Relaxed structures: ScAl3

In ScAl3, a fraction x of the Sc atoms was replaced by Zr. Every composition used one cell of 8 atoms with 2 of these sites, and the atoms and the lattice relaxed.

ZrScAl6 (Fm-3m), relaxed in PBEsol (Quantum ESPRESSO):
{"group": "Fm-3m", "cell": {"a": 8.138}, "sites": [["Al", "24d", 0, 0.25, 0.25], ["Sc", "4b", 0, 0, 0.5], ["Zr", "4a", 0, 0, 0]]}
